Relaxed structures: W2Mo2S7Se

In W2Mo2S7Se, one W atom in 4 (site 2 of 2) was replaced by V, Sb or Bi. All runs used one cell of 24 atoms, in which the atoms and the lattice relaxed.

W2Mo2S7Se (Cm), relaxed in PBE+D3(BJ):
{"group": "Cm", "cell": {"a": 25.048, "b": 3.167, "c": 5.482, "beta": 102.63}, "sites": [["Mo", "2a", 0.3729, 0.5, 0.5369], ["Mo", "2a", 0.373, 0, 0.042], ["S", "2a", 0.0616, 0.5, 0.229], ["S", "2a", 0.0617, 0, 0.7279], ["S", "2a", 0.1901, 0, 0.8569], ["S", "2a", 0.1902, 0.5, 0.3568], ["S", "2a", 0.3088, 0.5, 0.1416], ["S", "2a", 0.3099, 0, 0.6436], ["S", "2a", 0.4368, 0.5, 0.27], ["Se", "2a", 0.4434, 0, 0.7767], ["W", "2a", 0.1258, 0.5, 0.9594], ["W", "2a", 0.1259, 0, 0.4591]]}

V substituting for W (site 2 of 2) in W2Mo2S7Se (Cm), 1 in 4, relaxed in PBE+D3(BJ):
24
Lattice="-1.1393 3.1723 5.3726 1.139 3.1723 -5.3727 -11.1966 -1.5858 -5.1916" pbc="T T T"
S -8.968 1.587 -8.455
Mo -7.822 1.586 -6.355
Se -9.701 0.002 -5.801
Se -9.702 3.17 -5.802
S -3.507 1.618 -5.411
S -6.517 3.173 -5.126
V -2.203 3.173 -4.218
Mo -8.397 0 -3.641
Mo -8.399 3.172 -3.642
S -10.109 1.586 -3.084
S -4.064 3.172 -2.777
S -4.101 0 -2.748
S -7.057 1.588 -2.437
S -7.056 4.757 -2.437
S -1.083 3.173 -2.147
W -2.772 1.589 -1.528
W -2.772 4.756 -1.528
Mo -8.963 1.586 -0.982
S -4.646 1.555 -0.038
S -7.654 3.172 0.245
S -1.662 1.555 0.597
S -1.662 4.79 0.597
W -3.341 3.172 1.151
S -2.201 3.173 3.266

Sb substituting for W (site 2 of 2) in W2Mo2S7Se (Cm), 1 in 4, spin-polarized, relaxed in PBE+D3(BJ):
24
Lattice="-1.1705 3.2538 5.5098 1.1703 3.2544 -5.5102 -11.2082 -1.6266 -5.2609" pbc="T T T"
S -8.931 1.628 -8.616
Mo -7.816 1.628 -6.479
Se -9.67 0.001 -5.894
Se -9.67 3.254 -5.894
S -3.526 1.525 -5.607
S -6.54 3.254 -5.227
Sb -2.2 3.254 -4.311
Mo -8.411 0 -3.689
Mo -8.411 3.254 -3.689
S -10.101 1.627 -3.106
S -4.067 0 -2.783
S -4.145 3.254 -2.68
S -7.094 1.627 -2.471
S -7.095 4.881 -2.471
S -1.06 3.254 -2.037
W -2.772 1.644 -1.538
W -2.773 4.864 -1.538
Mo -8.985 1.627 -0.969
S -4.696 1.73 -0.098
S -7.712 3.254 0.283
S -1.609 1.722 0.566
S -1.609 4.786 0.566
W -3.352 3.254 1.187
S -2.255 3.254 3.358
